Computed properties of La6As2PSb3 (C2/m)

This crystal was modelled from La2AsSb (R-3m) by replacing 33.3% of the As by P in an ordered pattern.

How was it computed?
r2SCAN: meta-GGA DFT (our DFT code), gave the structure
PBEsol: plane-wave DFT (our DFT code), relaxed for itself
PET-MAD-S 1.6: machine-learned potential, relaxed for itself
MS2: meta-GGA DFT (VASP), at the r2SCAN geometry

Computing times, on virtual CPUs of a shared AMD EPYC server
Method | k-points | One run
r2SCAN (our DFT code) | 6×6×5 | 1.7 min on 2 CPUs
PBEsol (our DFT code) | 6×6×5 | 2.6 min on 1 CPU
MS2 (VASP) | 6×6×5 | not given
HSE06 (our DFT code) | 6×6×5 | 78 s on 12 CPUs
HISS (our DFT code) | 6×6×5 | 94 s on 12 CPUs
PET-MAD-S 1.6 | n/a | under 1 s on 1 CPU
One run is the wall time to compute the 12-atom cell from scratch, at fixed geometry with those k-points, plus any analysis of its bands, orbitals and charges, which differs between methods.

The formation energy's elemental references include orthorhombic P. The density of states is a broadened average over interpolated bands, and can be 20% or more from the value at the Fermi level itself.

Where are the atoms?
data_La6As2PSb3
_symmetry_space_group_name_H-M 'C2/m'
_symmetry_Int_Tables_number 12
_cell_length_a 7.767
_cell_length_b 13.453
_cell_length_c 7.819
_cell_angle_alpha 90
_cell_angle_beta 109.34
_cell_angle_gamma 90
loop_
_atom_site_label
_atom_site_fract_x
_atom_site_fract_y
_atom_site_fract_z
P1 0 0.5 0.5
As1 0 0.1665 0.5
Sb1 0 0 0
Sb2 0 0.3322 0
La1 0.2572 0.1649 0.2665
La2 0.2482 0 0.7342

What does the calculation predict?
Method | Formation energy (eV/atom) | Volume per atom (Å³) | Bulk modulus (GPa) | Density of states within 0.4 eV of E_F (states/eV per atom)
r2SCAN | −1.666 | 32.12 | n/a | 0.13
PBEsol | −1.383 | 30.60 | n/a | 0.23
PET-MAD-S 1.6 | −1.649 | 31.71 | 54 | n/a
MS2 | n/a | n/a | n/a | 0.18

It has no band gap in r2SCAN, and the states at the Fermi level are mainly La d and Sb p. It has none in HSE06 or HISS either. GAM in the program VASP disagrees on the formation energy, giving −0.947 eV/atom.

What is known of its stability?
At 0 K, r2SCAN finds no imaginary vibration at the zone centre.